Relaxed structures: Hf3Zr2TaN6

In Hf3Zr2TaN6, every Ta atom was replaced by V, Nb, Ru or W. Each began in the structure of Hf3Zr2TaN6, and the atoms and the lattice relaxed within its symmetry.

Hf3Zr2TaN6 (P3m1), relaxed in PBEsol (our DFT code):
{"group": "P3m1", "cell": {"a": 3.106, "c": 16.3}, "sites": [["Hf", "1b", "1/3", "2/3", 0.082], ["Hf", "1c", "2/3", "1/3", 0.583], ["Hf", "1c", "2/3", "1/3", 0.9177], ["N", "1a", 0, 0, 0.1638], ["N", "1a", 0, 0, 0.3336], ["N", "1a", 0, 0, 0.5031], ["N", "1a", 0, 0, 0.6709], ["N", "1a", 0, 0, 0.8301], ["N", "1a", 0, 0, 0.9984], ["Ta", "1b", "1/3", "2/3", 0.7504], ["Zr", "1b", "1/3", "2/3", 0.4176], ["Zr", "1c", "2/3", "1/3", 0.2493]]}

Hf3Zr2TaN6 (P3m1), relaxed in SOGGA11 (VASP):
{"group": "P3m1", "cell": {"a": 3.122, "c": 16.303}, "sites": [["Hf", "1b", "1/3", "2/3", 0.0827], ["Hf", "1c", "2/3", "1/3", 0.5822], ["Hf", "1c", "2/3", "1/3", 0.9181], ["N", "1a", 0, 0, 0.1644], ["N", "1a", 0, 0, 0.3336], ["N", "1a", 0, 0, 0.5024], ["N", "1a", 0, 0, 0.6703], ["N", "1a", 0, 0, 0.8304], ["N", "1a", 0, 0, 0.9989], ["Ta", "1b", "1/3", "2/3", 0.7502], ["Zr", "1b", "1/3", "2/3", 0.4171], ["Zr", "1c", "2/3", "1/3", 0.2498]]}

Hf3Zr2TaN6 (P3m1), relaxed in HSE06 (our DFT code):
{"group": "P3m1", "cell": {"a": 3.119, "c": 16.33}, "sites": [["Hf", "1b", "1/3", "2/3", 0.0821], ["Hf", "1c", "2/3", "1/3", 0.5822], ["Hf", "1c", "2/3", "1/3", 0.9182], ["N", "1a", 0, 0, 0.1641], ["N", "1a", 0, 0, 0.3339], ["N", "1a", 0, 0, 0.5024], ["N", "1a", 0, 0, 0.6704], ["N", "1a", 0, 0, 0.8303], ["N", "1a", 0, 0, 0.9988], ["Ta", "1b", "1/3", "2/3", 0.7502], ["Zr", "1b", "1/3", "2/3", 0.4176], ["Zr", "1c", "2/3", "1/3", 0.2496]]}

Hf3Zr2TaN6 (P3m1), relaxed in HISS (our DFT code):
{"group": "P3m1", "cell": {"a": 3.112, "c": 16.288}, "sites": [["Hf", "1b", "1/3", "2/3", 0.082], ["Hf", "1c", "2/3", "1/3", 0.5822], ["Hf", "1c", "2/3", "1/3", 0.9183], ["N", "1a", 0, 0, 0.1639], ["N", "1a", 0, 0, 0.3341], ["N", "1a", 0, 0, 0.5025], ["N", "1a", 0, 0, 0.6702], ["N", "1a", 0, 0, 0.8305], ["N", "1a", 0, 0, 0.9989], ["Ta", "1b", "1/3", "2/3", 0.7503], ["Zr", "1b", "1/3", "2/3", 0.4178], ["Zr", "1c", "2/3", "1/3", 0.2495]]}

Hf3Zr2VN6 (P3m1), relaxed in PBEsol (our DFT code):
{"group": "P3m1", "cell": {"a": 3.086, "c": 16.098}, "sites": [["Hf", "1b", "1/3", "2/3", 0.0791], ["Hf", "1c", "2/3", "1/3", 0.5893], ["Hf", "1c", "2/3", "1/3", 0.9113], ["N", "1a", 0, 0, 0.1628], ["N", "1a", 0, 0, 0.3348], ["N", "1a", 0, 0, 0.5061], ["N", "1a", 0, 0, 0.6754], ["N", "1a", 0, 0, 0.8257], ["N", "1a", 0, 0, 0.9953], ["V", "1b", "1/3", "2/3", 0.7503], ["Zr", "1b", "1/3", "2/3", 0.4205], ["Zr", "1c", "2/3", "1/3", 0.2493]]}

Hf3Zr2VN6 (P3m1), relaxed in SOGGA11 (VASP):
{"group": "P3m1", "cell": {"a": 3.108, "c": 16.086}, "sites": [["Hf", "1b", "1/3", "2/3", 0.0799], ["Hf", "1c", "2/3", "1/3", 0.5888], ["Hf", "1c", "2/3", "1/3", 0.9113], ["N", "1a", 0, 0, 0.1636], ["N", "1a", 0, 0, 0.3346], ["N", "1a", 0, 0, 0.505], ["N", "1a", 0, 0, 0.6731], ["N", "1a", 0, 0, 0.8276], ["N", "1a", 0, 0, 0.9962], ["V", "1b", "1/3", "2/3", 0.7501], ["Zr", "1b", "1/3", "2/3", 0.42], ["Zr", "1c", "2/3", "1/3", 0.2498]]}

Hf3Zr2VN6 (P3m1), relaxed in HSE06 (our DFT code):
{"group": "P3m1", "cell": {"a": 3.098, "c": 16.133}, "sites": [["Hf", "1b", "1/3", "2/3", 0.0793], ["Hf", "1c", "2/3", "1/3", 0.5887], ["Hf", "1c", "2/3", "1/3", 0.9117], ["N", "1a", 0, 0, 0.1633], ["N", "1a", 0, 0, 0.3349], ["N", "1a", 0, 0, 0.5052], ["N", "1a", 0, 0, 0.6747], ["N", "1a", 0, 0, 0.8259], ["N", "1a", 0, 0, 0.996], ["V", "1b", "1/3", "2/3", 0.7502], ["Zr", "1b", "1/3", "2/3", 0.4204], ["Zr", "1c", "2/3", "1/3", 0.2496]]}

Hf3Zr2VN6 (P3m1), relaxed in HISS (our DFT code):
{"group": "P3m1", "cell": {"a": 3.099, "c": 16.091}, "sites": [["Hf", "1b", "1/3", "2/3", 0.0792], ["Hf", "1c", "2/3", "1/3", 0.5888], ["Hf", "1c", "2/3", "1/3", 0.9115], ["N", "1a", 0, 0, 0.1632], ["N", "1a", 0, 0, 0.3349], ["N", "1a", 0, 0, 0.505], ["N", "1a", 0, 0, 0.6738], ["N", "1a", 0, 0, 0.8269], ["N", "1a", 0, 0, 0.9963], ["V", "1b", "1/3", "2/3", 0.7502], ["Zr", "1b", "1/3", "2/3", 0.4206], ["Zr", "1c", "2/3", "1/3", 0.2496]]}

Hf3Zr2NbN6 (P3m1), relaxed in PBEsol (our DFT code):
{"group": "P3m1", "cell": {"a": 3.108, "c": 16.299}, "sites": [["Hf", "1b", "1/3", "2/3", 0.082], ["Hf", "1c", "2/3", "1/3", 0.5831], ["Hf", "1c", "2/3", "1/3", 0.9176], ["N", "1a", 0, 0, 0.164], ["N", "1a", 0, 0, 0.3336], ["N", "1a", 0, 0, 0.5026], ["N", "1a", 0, 0, 0.6702], ["N", "1a", 0, 0, 0.8309], ["N", "1a", 0, 0, 0.9988], ["Nb", "1b", "1/3", "2/3", 0.7504], ["Zr", "1b", "1/3", "2/3", 0.4177], ["Zr", "1c", "2/3", "1/3", 0.2493]]}

Hf3Zr2NbN6 (P3m1), relaxed in SOGGA11 (VASP):
{"group": "P3m1", "cell": {"a": 3.12, "c": 16.278}, "sites": [["Hf", "1b", "1/3", "2/3", 0.0823], ["Hf", "1c", "2/3", "1/3", 0.5831], ["Hf", "1c", "2/3", "1/3", 0.9172], ["N", "1a", 0, 0, 0.1644], ["N", "1a", 0, 0, 0.3337], ["N", "1a", 0, 0, 0.5024], ["N", "1a", 0, 0, 0.6703], ["N", "1a", 0, 0, 0.8303], ["N", "1a", 0, 0, 0.9988], ["Nb", "1b", "1/3", "2/3", 0.7502], ["Zr", "1b", "1/3", "2/3", 0.4175], ["Zr", "1c", "2/3", "1/3", 0.2498]]}

Hf3Zr2NbN6 (P3m1), relaxed in HSE06 (our DFT code):
{"group": "P3m1", "cell": {"a": 3.119, "c": 16.332}, "sites": [["Hf", "1b", "1/3", "2/3", 0.082], ["Hf", "1c", "2/3", "1/3", 0.5825], ["Hf", "1c", "2/3", "1/3", 0.918], ["N", "1a", 0, 0, 0.1644], ["N", "1a", 0, 0, 0.3338], ["N", "1a", 0, 0, 0.5019], ["N", "1a", 0, 0, 0.6697], ["N", "1a", 0, 0, 0.831], ["N", "1a", 0, 0, 0.9994], ["Nb", "1b", "1/3", "2/3", 0.7502], ["Zr", "1b", "1/3", "2/3", 0.4177], ["Zr", "1c", "2/3", "1/3", 0.2496]]}

Hf3Zr2NbN6 (P3m1), relaxed in HISS (our DFT code):
{"group": "P3m1", "cell": {"a": 3.113, "c": 16.295}, "sites": [["Hf", "1b", "1/3", "2/3", 0.0819], ["Hf", "1c", "2/3", "1/3", 0.5824], ["Hf", "1c", "2/3", "1/3", 0.9181], ["N", "1a", 0, 0, 0.1642], ["N", "1a", 0, 0, 0.3339], ["N", "1a", 0, 0, 0.5019], ["N", "1a", 0, 0, 0.6695], ["N", "1a", 0, 0, 0.8311], ["N", "1a", 0, 0, 0.9994], ["Nb", "1b", "1/3", "2/3", 0.7503], ["Zr", "1b", "1/3", "2/3", 0.4178], ["Zr", "1c", "2/3", "1/3", 0.2495]]}

Hf3Zr2RuN6 (P3m1), unstable to distortion according to a learned potential, relaxed in PBEsol (our DFT code):
{"group": "P3m1", "cell": {"a": 3.144, "c": 16.131}, "sites": [["Hf", "1b", "1/3", "2/3", 0.0821], ["Hf", "1c", "2/3", "1/3", 0.5871], ["Hf", "1c", "2/3", "1/3", 0.91], ["N", "1a", 0, 0, 0.0006], ["N", "1a", 0, 0, 0.1663], ["N", "1a", 0, 0, 0.3353], ["N", "1a", 0, 0, 0.505], ["N", "1a", 0, 0, 0.6739], ["N", "1a", 0, 0, 0.8422], ["Ru", "1b", "1/3", "2/3", 0.7276], ["Zr", "1b", "1/3", "2/3", 0.4194], ["Zr", "1c", "2/3", "1/3", 0.2504]]}

Hf3Zr2RuN6 (P3m1), unstable to distortion according to a learned potential, relaxed in SOGGA11 (VASP):
{"group": "P3m1", "cell": {"a": 3.16, "c": 16.118}, "sites": [["Hf", "1b", "1/3", "2/3", 0.0827], ["Hf", "1c", "2/3", "1/3", 0.5872], ["Hf", "1c", "2/3", "1/3", 0.9092], ["N", "1a", 0, 0, 0.001], ["N", "1a", 0, 0, 0.1669], ["N", "1a", 0, 0, 0.3356], ["N", "1a", 0, 0, 0.5053], ["N", "1a", 0, 0, 0.6734], ["N", "1a", 0, 0, 0.8421], ["Ru", "1b", "1/3", "2/3", 0.7264], ["Zr", "1b", "1/3", "2/3", 0.4193], ["Zr", "1c", "2/3", "1/3", 0.2509]]}

Hf3Zr2RuN6 (P3m1), unstable to distortion according to a learned potential, relaxed in HSE06 (our DFT code):
{"group": "P3m1", "cell": {"a": 3.176, "c": 16.374}, "sites": [["Hf", "1b", "1/3", "2/3", 0.0865], ["Hf", "1c", "2/3", "1/3", 0.5845], ["Hf", "1c", "2/3", "1/3", 0.9103], ["N", "1a", 0, 0, 0.0066], ["N", "1a", 0, 0, 0.1699], ["N", "1a", 0, 0, 0.3354], ["N", "1a", 0, 0, 0.5035], ["N", "1a", 0, 0, 0.6699], ["N", "1a", 0, 0, 0.8505], ["Ru", "1b", "1/3", "2/3", 0.7141], ["Zr", "1b", "1/3", "2/3", 0.4176], ["Zr", "1c", "2/3", "1/3", 0.2512]]}

Hf3Zr2RuN6 (P3m1), unstable to distortion according to a learned potential, relaxed in HISS (our DFT code):
{"group": "P3m1", "cell": {"a": 3.17, "c": 16.35}, "sites": [["Hf", "1b", "1/3", "2/3", 0.0868], ["Hf", "1c", "2/3", "1/3", 0.5848], ["Hf", "1c", "2/3", "1/3", 0.91], ["N", "1a", 0, 0, 0.0069], ["N", "1a", 0, 0, 0.1699], ["N", "1a", 0, 0, 0.3353], ["N", "1a", 0, 0, 0.5037], ["N", "1a", 0, 0, 0.669], ["N", "1a", 0, 0, 0.8509], ["Ru", "1b", "1/3", "2/3", 0.7138], ["Zr", "1b", "1/3", "2/3", 0.4177], ["Zr", "1c", "2/3", "1/3", 0.2512]]}

Hf3Zr2WN6 (P3m1), relaxed in PBEsol (our DFT code):
{"group": "P3m1", "cell": {"a": 3.085, "c": 16.384}, "sites": [["Hf", "1b", "1/3", "2/3", 0.0823], ["Hf", "1c", "2/3", "1/3", 0.5818], ["Hf", "1c", "2/3", "1/3", 0.9189], ["N", "1a", 0, 0, 0.1636], ["N", "1a", 0, 0, 0.3334], ["N", "1a", 0, 0, 0.5027], ["N", "1a", 0, 0, 0.6736], ["N", "1a", 0, 0, 0.8279], ["N", "1a", 0, 0, 0.9988], ["W", "1b", "1/3", "2/3", 0.7504], ["Zr", "1b", "1/3", "2/3", 0.4172], ["Zr", "1c", "2/3", "1/3", 0.2494]]}

Hf3Zr2WN6 (P3m1), relaxed in SOGGA11 (VASP):
{"group": "P3m1", "cell": {"a": 3.102, "c": 16.349}, "sites": [["Hf", "1b", "1/3", "2/3", 0.0827], ["Hf", "1c", "2/3", "1/3", 0.5817], ["Hf", "1c", "2/3", "1/3", 0.9185], ["N", "1a", 0, 0, 0.1641], ["N", "1a", 0, 0, 0.3336], ["N", "1a", 0, 0, 0.5022], ["N", "1a", 0, 0, 0.6731], ["N", "1a", 0, 0, 0.828], ["N", "1a", 0, 0, 0.9991], ["W", "1b", "1/3", "2/3", 0.7502], ["Zr", "1b", "1/3", "2/3", 0.4171], ["Zr", "1c", "2/3", "1/3", 0.2498]]}

Hf3Zr2WN6 (P3m1), relaxed in HSE06 (our DFT code):
{"group": "P3m1", "cell": {"a": 3.094, "c": 16.463}, "sites": [["Hf", "1b", "1/3", "2/3", 0.0832], ["Hf", "1c", "2/3", "1/3", 0.5803], ["Hf", "1c", "2/3", "1/3", 0.9201], ["N", "1a", 0, 0, 0.1639], ["N", "1a", 0, 0, 0.3336], ["N", "1a", 0, 0, 0.5014], ["N", "1a", 0, 0, 0.675], ["N", "1a", 0, 0, 0.8261], ["N", "1a", 0, 0, 0.9999], ["W", "1b", "1/3", "2/3", 0.7504], ["Zr", "1b", "1/3", "2/3", 0.4165], ["Zr", "1c", "2/3", "1/3", 0.2496]]}

Hf3Zr2WN6 (P3m1), relaxed in HISS (our DFT code):
{"group": "P3m1", "cell": {"a": 3.086, "c": 16.432}, "sites": [["Hf", "1b", "1/3", "2/3", 0.0831], ["Hf", "1c", "2/3", "1/3", 0.5802], ["Hf", "1c", "2/3", "1/3", 0.9203], ["N", "1a", 0, 0, 0.0002], ["N", "1a", 0, 0, 0.1638], ["N", "1a", 0, 0, 0.3337], ["N", "1a", 0, 0, 0.5012], ["N", "1a", 0, 0, 0.6753], ["N", "1a", 0, 0, 0.8257], ["W", "1b", "1/3", "2/3", 0.7503], ["Zr", "1b", "1/3", "2/3", 0.4166], ["Zr", "1c", "2/3", "1/3", 0.2496]]}
